Relaxed structures: CrSe2

In CrSe2, a fraction x of the Se atoms was replaced by Te. Every composition used one cell of 12 atoms with 8 of these sites, and the atoms and the lattice relaxed.

Cr4Te3Se5 (R3), spin-polarized, relaxed in PBEsol:
{"group": "R3", "cell": {"a": 8.645, "c": 10.93}, "sites": [["Cr", "3a", 0, 0, 0.5107], ["Cr", "9b", 0.0027, 0.4861, 0.4963], ["Se", "3a", 0, 0, 0.1339], ["Se", "3a", 0, 0, 0.8665], ["Se", "9b", 0.0075, 0.2494, 0.6231], ["Te", "9b", 0.0901, 0.6811, 0.0435]]}

Cr4Te3Se5 (R3), spin-polarized, relaxed in HSE06 (doubtful):
{"group": "R3", "cell": {"a": 8.82, "c": 11.978}, "sites": [["Cr", "3a", 0, 0, 0.5115], ["Cr", "9b", 0.0052, 0.4886, 0.4953], ["Se", "3a", 0, 0, 0.1408], ["Se", "3a", 0, 0, 0.8668], ["Se", "9b", 0.0897, 0.4102, 0.2948], ["Te", "9b", 0.004, 0.7486, 0.3701]]}

Cr4Te5Se3 (R3), spin-polarized, relaxed in PBEsol:
{"group": "R3", "cell": {"a": 8.992, "c": 10.755}, "sites": [["Cr", "3a", 0, 0, 0.0134], ["Cr", "9b", 0.001, 0.5146, 0.996], ["Se", "9b", 0.0079, 0.7526, 0.1221], ["Te", "3a", 0, 0, 0.362], ["Te", "3a", 0, 0, 0.6338], ["Te", "9b", 0.0868, 0.4073, 0.5455]]}

Cr4Te5Se3 (R3), spin-polarized, relaxed in r2SCAN+rVV10:
{"group": "R3", "cell": {"a": 9.298, "c": 10.893}, "sites": [["Cr", "3a", 0, 0, 0.0115], ["Cr", "9b", 0.0018, 0.5151, 0.996], ["Se", "9b", 0.0074, 0.7561, 0.1226], ["Te", "3a", 0, 0, 0.3703], ["Te", "3a", 0, 0, 0.628], ["Te", "9b", 0.0883, 0.4104, 0.5447]]}

Cr4Te5Se3 (R3), spin-polarized, relaxed in HSE06:
{"group": "R3", "cell": {"a": 9.365, "c": 10.907}, "sites": [["Cr", "3a", 0, 0, 0.0116], ["Cr", "9b", 0.0018, 0.5151, 0.996], ["Se", "9b", 0.006, 0.7559, 0.1231], ["Te", "3a", 0, 0, 0.3726], ["Te", "3a", 0, 0, 0.6258], ["Te", "9b", 0.0878, 0.4117, 0.5443]]}

Cr2Te3Se (P21), spin-polarized, relaxed in PBEsol:
{"group": "P2_1", "cell": {"a": 6.374, "b": 6.375, "c": 6.387, "beta": 91.83}, "sites": [["Cr", "2a", 0.0021, 0.4919, 0.2678], ["Cr", "2a", 0.4852, 0.5069, 0.7469], ["Se", "2a", 0.1323, 0.6329, 0.6194], ["Te", "2a", 0.1378, 0.8651, 0.1186], ["Te", "2a", 0.366, 0.1355, 0.61], ["Te", "2a", 0.3667, 0.3677, 0.1132]]}

Cr2Te3Se (P21), spin-polarized, relaxed in HSE06:
{"group": "P2_1", "cell": {"a": 6.61, "b": 6.585, "c": 6.723, "beta": 95.69}, "sites": [["Cr", "2a", 0.2549, 0.9936, 0.514], ["Cr", "2a", 0.2672, 0.5077, 0.0024], ["Se", "2a", 0.3816, 0.876, 0.8678], ["Te", "2a", 0.1211, 0.1248, 0.1336], ["Te", "2a", 0.1237, 0.62, 0.3769], ["Te", "2a", 0.3799, 0.3778, 0.6249]]}
